Relaxed structures: W2MoO9

Biaxial strain was applied to W2MoO9 in the (001) plane. Positive strain is tensile. Indices refer to the conventional cell of the ordered crystal (Cmmm). On the hexagonal axes of the simpler crystal in which Mo and W aren't told apart, (001) is of the type {0001}. The atoms and the rest of the lattice relaxed, so that the only stress is the imposed one.

W2MoO9 (Cmmm), +3% biaxial strain in the (001) plane, other dimensions held, relaxed in PBEsol (Quantum ESPRESSO):
{"group": "Cmmm", "cell": {"a": 7.625, "b": 13.17, "c": 3.802}, "sites": [["Mo", "2b", 0, 0.5, 0], ["O", "2c", 0, 0.5, 0.5], ["O", "4f", 0.25, 0.25, 0.5], ["O", "4i", 0, 0.2184, 0], ["O", "8p", 0.1714, 0.3908, 0], ["W", "4e", 0.25, 0.25, 0]]}
